Relaxed structures: TaWSSe3

In TaWSSe3, every W atom was replaced by Nb, Mo or Re. Each began in the structure of TaWSSe3, and the atoms and the lattice relaxed within its symmetry.

TaNbSSe3 (P3m1), relaxed in PBE+D3(BJ):
{"group": "P3m1", "cell": {"a": 3.391, "c": 12.5}, "sites": [["Nb", "1a", 0, 0, 0.253], ["S", "1a", 0, 0, 0.6209], ["Se", "1a", 0, 0, 0.8787], ["Se", "1c", "2/3", "1/3", 0.1175], ["Se", "1c", "2/3", "1/3", 0.3886], ["Ta", "1c", "2/3", "1/3", 0.7413]]}

TaMoSSe3 (P3m1), relaxed in PBE+D3(BJ):
{"group": "P3m1", "cell": {"a": 3.322, "c": 12.492}, "sites": [["Mo", "1a", 0, 0, 0.2528], ["S", "1a", 0, 0, 0.619], ["Se", "1a", 0, 0, 0.8808], ["Se", "1c", "2/3", "1/3", 0.1202], ["Se", "1c", "2/3", "1/3", 0.3854], ["Ta", "1c", "2/3", "1/3", 0.7419]]}

TaReSSe3 (P3m1), spin-polarized, unstable to distortion according to a learned potential, relaxed in PBE+D3(BJ):
{"group": "P3m1", "cell": {"a": 3.343, "c": 12.087}, "sites": [["Re", "1a", 0, 0, 0.253], ["S", "1a", 0, 0, 0.6151], ["Se", "1a", 0, 0, 0.884], ["Se", "1c", "2/3", "1/3", 0.1196], ["Se", "1c", "2/3", "1/3", 0.3866], ["Ta", "1c", "2/3", "1/3", 0.7417]]}
